Relaxed structures: AgAl3

Films of AgAl3 with (100) faces were cut to different thicknesses. Each has the bulk's composition, and bare surfaces. Indices refer to the conventional cell of the ordered crystal (Pmmn). On the cubic axes of the simpler crystal in which Al and Ag aren't told apart, (100) is of the type {110}. The in-plane lattice was held at the bulk's, and all atoms relaxed.

The (100) surface of AgAl3 (Pmmn), 4.4 Å film, relaxed in r2SCAN (VASP):
12
Lattice="3.9877 0 0 0 11.1684 0 0 0 15.9049" pbc="T T F"
Al 0 2.124 6.51
Al 0 4.843 6.531
Al 0 7.61 6.543
Ag 0 10.378 6.523
Ag 1.994 0.816 7.952
Al 1.994 3.526 7.952
Al 1.994 6.297 7.952
Al 1.994 9.066 7.952
Al 0 2.124 9.395
Al 0 4.843 9.374
Al 0 7.61 9.362
Ag 0 10.378 9.381

The (100) surface of AgAl3 (Pmmn), 4.4 Å film, relaxed in PBEsol (VASP):
12
Lattice="3.998 0 0 0 11.1417 0 0 0 15.9049" pbc="T T F"
Al 0 2.07 6.498
Al 0 4.825 6.518
Al 0 7.614 6.523
Ag 0 10.366 6.541
Ag 1.999 0.809 7.952
Al 1.999 3.502 7.952
Al 1.999 6.289 7.952
Al 1.999 9.098 7.952
Al 0 2.07 9.407
Al 0 4.825 9.387
Al 0 7.614 9.382
Ag 0 10.366 9.363

The (100) surface of AgAl3 (Pmmn), 5.8 Å film, relaxed in r2SCAN (VASP):
16
Lattice="3.9877 0 0 0 11.1684 0 0 0 17.3573" pbc="T T F"
Al 0 4.841 6.646
Al 0 7.549 6.625
Ag 0 10.301 6.565
Al 0 2.044 6.716
Ag 1.994 0.71 7.767
Al 1.994 9.071 7.8
Al 1.994 3.483 7.988
Al 1.994 6.265 7.971
Al 0 4.903 9.387
Al 0 7.685 9.369
Al 0 2.098 9.558
Ag 0 10.458 9.59
Al 1.994 9.125 10.642
Al 1.994 3.62 10.733
Al 1.994 6.327 10.711
Ag 1.994 0.867 10.792

The (100) surface of AgAl3 (Pmmn), 5.8 Å film, relaxed in PBEsol (VASP):
16
Lattice="3.998 0 0 0 11.1417 0 0 0 17.3573" pbc="T T F"
Al 0 4.829 6.633
Al 0 7.556 6.621
Ag 0 10.298 6.598
Al 0 2.006 6.703
Ag 1.999 0.714 7.785
Al 1.999 9.086 7.805
Al 1.999 3.466 7.975
Al 1.999 6.263 7.965
Al 0 4.878 9.393
Al 0 7.675 9.382
Al 0 2.056 9.552
Ag 0 10.427 9.572
Al 1.999 3.586 10.737
Al 1.999 6.313 10.724
Al 1.999 9.136 10.654
Ag 1.999 0.843 10.759

The (100) surface of AgAl3 (Pmmn), 7.3 Å film, relaxed in r2SCAN (VASP):
20
Lattice="3.9877 0 0 0 11.1684 0 0 0 18.8097" pbc="T T F"
Ag 0 10.326 6.511
Al 0 2.097 6.602
Al 0 7.619 6.649
Al 0 4.868 6.692
Ag 1.994 0.766 7.77
Al 1.994 9.126 7.891
Al 1.994 3.472 8.01
Al 1.994 6.313 8.033
Al 0 2.013 9.405
Al 0 4.846 9.405
Al 0 7.762 9.405
Ag 0 10.49 9.405
Al 1.994 3.472 10.8
Al 1.994 6.313 10.777
Al 1.994 9.126 10.919
Ag 1.994 0.766 11.04
Al 0 4.868 12.117
Al 0 2.097 12.208
Al 0 7.619 12.161
Ag 0 10.326 12.299

The (100) surface of AgAl3 (Pmmn), 7.3 Å film, relaxed in PBEsol (VASP):
20
Lattice="3.998 0 0 0 11.1417 0 0 0 18.8097" pbc="T T F"
Ag 0 10.326 6.543
Al 0 2.042 6.594
Al 0 7.621 6.634
Al 0 4.849 6.671
Ag 1.999 0.758 7.804
Al 1.999 9.139 7.885
Al 1.999 3.454 7.995
Al 1.999 6.31 8.02
Al 0 1.984 9.405
Al 0 4.825 9.405
Al 0 7.753 9.405
Ag 0 10.456 9.405
Al 1.999 3.454 10.815
Al 1.999 6.31 10.789
Al 1.999 9.139 10.925
Ag 1.999 0.758 11.006
Al 0 4.849 12.139
Al 0 2.042 12.216
Al 0 7.621 12.176
Ag 0 10.326 12.267

The (100) surface of AgAl3 (Pmmn), 8.7 Å film, relaxed in r2SCAN (VASP):
24
Lattice="3.9877 0 0 0 11.1684 0 0 0 20.2622" pbc="T T F"
Ag 0 10.293 6.49
Al 0 2.033 6.608
Al 0 7.57 6.618
Al 0 4.792 6.733
Ag 1.994 0.709 7.767
Al 1.994 9.077 7.827
Al 1.994 3.425 8.042
Al 1.994 6.258 7.992
Al 0 7.72 9.392
Ag 0 10.435 9.412
Al 0 2.014 9.474
Al 0 4.829 9.477
Al 1.994 6.339 10.785
Al 1.994 9.154 10.788
Ag 1.994 0.733 10.85
Al 1.994 3.449 10.87
Al 0 7.743 12.22
Al 0 4.911 12.271
Al 0 2.091 12.435
Ag 0 10.46 12.495
Al 1.994 6.376 13.53
Al 1.994 3.598 13.644
Al 1.994 9.135 13.655
Ag 1.994 0.876 13.772

The (100) surface of AgAl3 (Pmmn), 8.7 Å film, relaxed in PBEsol (VASP):
24
Lattice="3.998 0 0 0 11.1417 0 0 0 20.2622" pbc="T T F"
Ag 0 10.299 6.522
Al 0 1.967 6.569
Al 0 7.588 6.611
Al 0 4.776 6.715
Ag 1.999 0.712 7.806
Al 1.999 9.108 7.835
Al 1.999 3.405 8.008
Al 1.999 6.259 7.981
Al 0 7.716 9.402
Ag 0 10.41 9.42
Al 0 1.98 9.458
Al 0 4.806 9.473
Ag 1.999 0.731 10.842
Al 1.999 6.335 10.789
Al 1.999 9.162 10.804
Al 1.999 3.426 10.86
Al 0 4.882 12.281
Al 0 7.737 12.254
Al 0 2.034 12.427
Ag 0 10.43 12.456
Al 1.999 6.366 13.547
Ag 1.999 0.843 13.741
Al 1.999 3.554 13.652
Al 1.999 9.174 13.694
